Trigonal K2LiMoO3F3 from first principles

This crystal was modelled from Na3MoO3F3 (R3) by replacing 33.3% of the Na by Li in an ordered pattern, then replacing Na by K.

How was it computed?
VASP relaxed the cell in HSE06, with PBE PAW potentials (Li_sv, O, F, K_sv, Mo_sv), a 520 eV cutoff, Gaussian smearing of 0.02 eV, 25% exact exchange screened at 0.2 1/Å, and energies, forces and stresses corrected to twice the k-points along each axis by r2SCAN's change. A copy was also relaxed with r2SCAN (VASP) and the machine-learned potential PET-OMat-S.

Computing times, on virtual CPUs of a shared Intel Xeon server
Method | k-points | One run
HSE06 (VASP) | 3×3×3 | 7.1 min on 12 CPUs
r2SCAN (VASP) | 6×6×6 | 4.9 min on 4 CPUs
TASK (VASP) | 6×6×6 | 38 min on 2 CPUs
HSE12 (VASP) | 3×3×3 | 4.8 min on 12 CPUs
HSE06+BSE (VASP) | 5×5×5 | 19 min on 16 CPUs
PET-OMat-S | n/a | under 1 s on 1 CPU
One run is the wall time to compute the 10-atom cell from scratch, at fixed geometry with those k-points, plus any analysis of its bands, orbitals and charges, which differs between methods. Semilocal runs correct the energies, forces and stresses of HSE06 (VASP) for a coarse k-mesh, and a single run's time leaves them out. The time of a method with +BSE in its name includes its semilocal bands and screening, but not the run whose gap it borrows.

The HSE06 k-mesh is coarse, which can put its gap about 0.05 eV off.

Where are the atoms?
data_K2LiMoO3F3
_symmetry_space_group_name_H-M 'R3'
_symmetry_Int_Tables_number 146
_cell_length_a 5.592
_cell_length_b 5.592
_cell_length_c 17.084
_cell_angle_alpha 90
_cell_angle_beta 90
_cell_angle_gamma 120
loop_
_atom_site_label
_atom_site_fract_x
_atom_site_fract_y
_atom_site_fract_z
O1 0.3619 0.0877 0.1039
F1 0.0407 0.6189 0.3051
Li1 0 0 0.0257
K1 0 0 0.2332
K2 0 0 0.5091
Mo1 0 0 0.726

What does the calculation predict?
Property | HSE06 | r2SCAN | PET-OMat-S
Band gap (eV) | 5.62 | 4.34 | n/a
Formation energy (eV/atom) | −2.515 | −2.676 | n/a
Volume per atom (Å³) | 15.42 | 15.03 | 15.87
Bulk modulus (GPa) | n/a | n/a | 35
Harmonic-mean electron mass (m_e) | n/a | 3.244 | n/a

In HSE06 the gap is indirect. Excitons were added by the Bethe-Salpeter equation (HSE06+BSE, in VASP), on r2SCAN bands moved rigidly to the gap of HSE06. In tests, such excitons' binding energies lay 10 to 90% above those of published calculations. The ions are held still. In a polar crystal their screening weakens the real binding, at times severalfold if it is well under 1 eV. HSE06's gap is often 1 to 3 eV too narrow in a wide-gap crystal, and about 1 eV in a thin film, which puts the excitons too low by as much, and an index up to 15% too high. In HSE06+BSE, the lowest direct exciton's binding energy is 3.74 eV and the lowest bright exciton's energy is 3.51 eV. The binding energy counts from the smallest direct gap, and that exciton is dark or weak.

What is known of its stability?
At 0 K, PET-OMat-S finds no imaginary vibration in a supercell of 80 atoms.